SrZrNi10 (P6/mmm)

The starting structure is that of HoCo5 (P6/mmm), with Ho replaced by equal parts of Sr and Zr and Co replaced by Ni in one ordered arrangement.

Structure relaxed by PBE in the program VASP. Relaxed separately: the machine-learned potential PET-OMat-S.

Computing times, on virtual CPUs of a shared server
Method | k-points | One run
PBE (VASP) | 7×7×4 | 2.3 min on 12 CPUs
PET-OMat-S | n/a | under 1 s on 1 CPU
One run is the wall time to compute the 12-atom cell from scratch, at fixed geometry with those k-points, plus any analysis of its bands, orbitals and charges, which differs between methods.

The density of states is a broadened average over interpolated bands, and can be 20% or more from the value at the Fermi level itself. Bulk SrZrNi10 was computed with parallel spins. At its relaxed geometry under PBE, one antiparallel start ends within 15 meV per magnetic atom, so the true order is left open. The k-mesh alone can make changes of about 3% in the density of states, so its trend here is hardly resolved.

data_SrZrNi10
_symmetry_space_group_name_H-M 'P6/mmm'
_symmetry_Int_Tables_number 191
_cell_length_a 4.871
_cell_length_b 4.871
_cell_length_c 7.954
_cell_angle_alpha 90
_cell_angle_beta 90
_cell_angle_gamma 120
loop_
_atom_site_label
_atom_site_fract_x
_atom_site_fract_y
_atom_site_fract_z
Ni1 0.3333 0.6667 0
Ni2 0 0.5 0.2452
Ni3 0.3333 0.6667 0.5
Sr1 0 0 0.5
Zr1 0 0 0

At 0 K, PET-OMat-S finds no imaginary vibration in a supercell of 48 atoms.

Formation energy (eV/atom): PBE gives −0.134, PET-OMat-S gives −0.130
Spin moment per atom (μB): PBE gives 0.24
Volume per atom (Å³): PBE gives 13.62, PET-OMat-S gives 13.47
Bulk modulus (GPa): PET-OMat-S gives 146
Density of states within 0.4 eV of E_F (states/eV per atom): PBE gives 1.17

It has no band gap in PBE, and the states at the Fermi level are mainly Ni d.